Triclinic Au2CuAsO4 from first principles

Au2CuAsO4 was derived from Ag2CuAsO4 (P1) by replacing Ag by Au.

Method
VASP relaxed the cell in r2SCAN, with PBE PAW potentials (O, Cu, As, Au), a 520 eV cutoff, Gaussian smearing of 0.02 eV. That geometry also served for the hybrid B1WC (VASP). A copy was also relaxed with PBEsol (VASP).

Computing times, on virtual CPUs of a shared Intel Xeon server
Method | k-points | One run
r2SCAN (VASP) | 6×6×6 | not given
r2SCAN (GPAW) | 6×6×6 | 6.8 min on 8 CPUs
PBEsol (VASP) | 6×6×6 | not given
MS2 (VASP) | 6×6×6 | not given
B1WC (VASP) | 3×3×4 | not given
One run is the wall time to compute the 8-atom cell from scratch, at fixed geometry with those k-points, plus any analysis of its bands, orbitals and charges, which differs between methods.

An atom moved by 1.1 Å as the cell relaxed, so its bonds may not be those that it was built with. The cell's proportions changed by 39% as it relaxed. The B1WC k-mesh misses a band edge, which was reached by a step of 0.10 eV along the r2SCAN bands. B1WC is a global hybrid on the Wu-Cohen GGA, made for ferroelectric oxides.

Structure
The crystal is triclinic (P1). Its primitive cell in JSON:
{"lattice_angstrom": [[5.3313, 0.7738, -0.0126], [1.1762, 5.468, 0.2942], [2.738, 3.0, 4.3065]], "species": ["O", "O", "O", "O", "Cu", "As", "Au", "Au"], "fractional": [[0.0945, 0.3789, 0.2086], [0.722, 0.9248, 0.6517], [0.5078, 0.5246, 0.3317], [0.6724, 0.3261, 0.8067], [0.3992, 0.6532, 0.9348], [0.7487, 0.3066, 0.4995], [0.003, 0.0451, 0.9916], [0.129, 0.7234, 0.5088]]}

Properties
Method | Band gap (eV) | Formation energy (eV/atom) | Volume per atom (Å³)
r2SCAN | 0.24 | −0.580 | 14.71
B1WC | 1.09 | n/a | n/a
PBEsol | 0.08 | −0.474 | 14.47

In GPAW, r2SCAN gives a formation energy of −0.513 eV/atom. TASK in the program GPAW has no result, as it didn't converge within the allowed steps. The hybrid HSE06 in the program VASP has no result, as it relaxes the crystal to another structure.